Relaxed structures: PtAl

The outermost plane of Al on both faces of a (001) film of PtAl was replaced by Si, Co or Ga. The film has 16 atoms in its cell. They relaxed, at the in-plane lattice that an earlier step gave it.

A (001) film of PtAl, about 10 Å thick, relaxed in PBE (VASP):
16
Lattice="4.9151 0 0 0 4.9151 0 0 0 21.3228" pbc="T T F"
Al 4.132 3.165 6.629
Pt 3.257 0.766 6.658
Al 0.781 0.795 7.311
Pt 1.669 3.255 7.437
Al 3.2 1.708 8.997
Pt 4.166 4.145 9.047
Pt 0.75 1.666 9.868
Al 1.705 4.151 9.865
Pt 3.208 0.792 11.455
Al 4.162 3.221 11.458
Al 0.743 0.749 12.325
Pt 1.708 3.228 12.276
Pt 4.126 4.117 13.886
Al 3.238 1.662 14.012
Pt 0.799 1.692 14.665
Al 1.675 4.208 14.694

A (001) film of PtAl, about 10 Å thick, with Si for the outermost Al, relaxed in PBE (VASP):
16
Lattice="4.9151 0 0 0 4.9151 0 0 0 21.0656" pbc="T T F"
Pt 3.31 0.83 6.538
Si 4.088 3.215 6.547
Al 0.816 0.859 7.211
Pt 1.649 3.328 7.254
Al 3.193 1.734 8.873
Pt 4.153 4.145 8.894
Al 1.691 4.166 9.729
Pt 0.76 1.684 9.753
Pt 3.217 0.774 11.312
Al 4.148 3.207 11.336
Al 0.735 0.723 12.192
Pt 1.695 3.228 12.171
Pt 4.107 4.044 13.812
Al 3.274 1.598 13.855
Pt 0.853 1.627 14.527
Si 1.63 4.158 14.519

A (001) film of PtAl, about 10 Å thick, with Co for the outermost Al, spin-polarized, relaxed in PBE (VASP):
16
Lattice="4.9151 0 0 0 4.9151 0 0 0 21.0656" pbc="T T F"
Pt 3.151 0.621 6.595
Co 4.121 3.044 6.596
Al 0.692 0.811 7.16
Pt 1.646 3.249 7.34
Al 3.259 1.743 8.81
Pt 4.228 4.166 8.938
Al 1.759 4.154 9.737
Pt 0.805 1.666 9.782
Pt 3.263 0.792 11.284
Al 4.216 3.219 11.328
Pt 1.77 3.206 12.127
Al 0.801 0.714 12.256
Pt 4.104 4.123 13.726
Al 3.149 1.647 13.905
Pt 0.693 1.836 14.471
Co 1.663 4.329 14.469

A (001) film of PtAl, about 10 Å thick, with Ga for the outermost Al, relaxed in PBE (VASP):
16
Lattice="4.9151 0 0 0 4.9151 0 0 0 21.0656" pbc="T T F"
Ga 4.127 3.132 6.402
Pt 3.251 0.727 6.539
Al 0.785 0.784 7.222
Pt 1.669 3.243 7.323
Al 3.205 1.707 8.865
Pt 4.168 4.138 8.92
Pt 0.751 1.671 9.744
Al 1.704 4.149 9.741
Pt 3.209 0.787 11.321
Al 4.161 3.224 11.325
Pt 1.71 3.235 12.145
Al 0.748 0.751 12.201
Pt 4.127 4.129 13.743
Al 3.243 1.673 13.843
Pt 0.793 1.73 14.526
Ga 1.67 4.241 14.664
